WPtRu (P4/nmm)

WPtRu was derived from WPtCu (P4/nmm) by replacing Cu by Ru.

Our DFT code relaxed the cell in r2SCAN, with our DFT code's soft PAW datasets, plane waves to 500 eV, Gaussian smearing of 0.1 eV. A copy was also relaxed with PBEsol (our DFT code).

Computing times, on virtual CPUs of a shared AMD EPYC server
Method | k-points | One run
r2SCAN (our DFT code) | 13×13×3 | 55 s on 1 CPU
PBEsol (our DFT code) | 13×13×3 | 36 s on 1 CPU
SCAN+rVV10 (VASP) | 13×13×3 | not given
LAK (VASP) | 13×13×3 | not given
HISS+SOC (our DFT code) | 11×11×3 | 1.7 min on 16 CPUs
HSE06 (our DFT code) | 11×11×3 | 45 s on 4 CPUs
PBEsol+DMFT (w2dynamics) | 18×18×4 | not given
One run is the wall time to compute the 6-atom cell from scratch, at fixed geometry with those k-points, plus any analysis of its bands, orbitals and charges, which differs between methods. DMFT's k-points and times are for primitive cells, which can have fewer atoms, and one run covers its bands and all the iterations of its loop.

The plasma energy is the unscreened one, from the bands' slopes on the Fermi surface, which was sampled on a fine grid of its own, and not on the k-mesh. It is not the plasmon's energy, which is shifted by transitions between bands. Among metals that have been measured, Drude fits to optical data mostly come within 10% of such values for simple and noble metals. They are up to about 40% lower for transition metals and their compounds, and lower still for strongly correlated ones. The mean over directions is a root mean square, and can be far from the value in any one direction: here the values in the basal plane and along c differ by a factor of up to 2.2. Spin-orbit coupling can matter with Pt and W: in tests on metals with 5d elements, it lowered the plasma energy by 5% typically and 17% at most. The resistivity is only the part that phonons cause in a perfect, ordered crystal, by the Boltzmann equation with harmonic phonons and no thermal expansion. In tests, half of 74 compounds measured 1.1 to 2 times r2SCAN's value, or 1.2 to 2.1 times PBEsol's, in part from their defects. A quarter measured more, carbides often several times as much, and a few about a third less than was computed. Spin-orbit coupling is left out, and can matter with Pt or W: in tests with Ta, W, Re, Ir and Pt, leaving it out put the resistivity 4 to 36% low. The mean over directions is the inverse of the mean conductivity, and is near a polycrystal's value.

The crystal is tetragonal (P4/nmm). Its primitive cell in fractional coordinates:
a, b, c = 2.721, 2.721, 12.071 Å; α, β, γ = 90°, 90°, 90°
Ru 0.5 0 0.4306
Ru 0 0.5 0.5694
W 0.5 0 0.0921
W 0 0.5 0.9079
Pt 0.5 0 0.7457
Pt 0 0.5 0.2543

At 0 K, r2SCAN finds no imaginary vibration in a supercell of 300 atoms.

Method | Formation energy (eV/atom) | Volume per atom (Å³) | Resistivity from phonons at 300 K (mean over directions), in μΩ cm | Drude plasma energy (mean over directions), in eV
r2SCAN | −0.066 | 14.89 | 12.2 | 5.51
PBEsol | −0.079 | 14.68 | 11.6 | 5.50

It has no band gap in r2SCAN, and the states at the Fermi level are mainly Ru d and W d. It has none in HISS+SOC or HSE06 either. Dynamical mean-field theory (PBEsol+DMFT in w2dynamics; U = 4.7 eV and J = 0.62 eV on Ru d) describes the paramagnet at 600 K. Such results depend on U and J. The paramagnet is a Fermi liquid. It has a mass enhancement of 1.1 and no large unscreened d moment.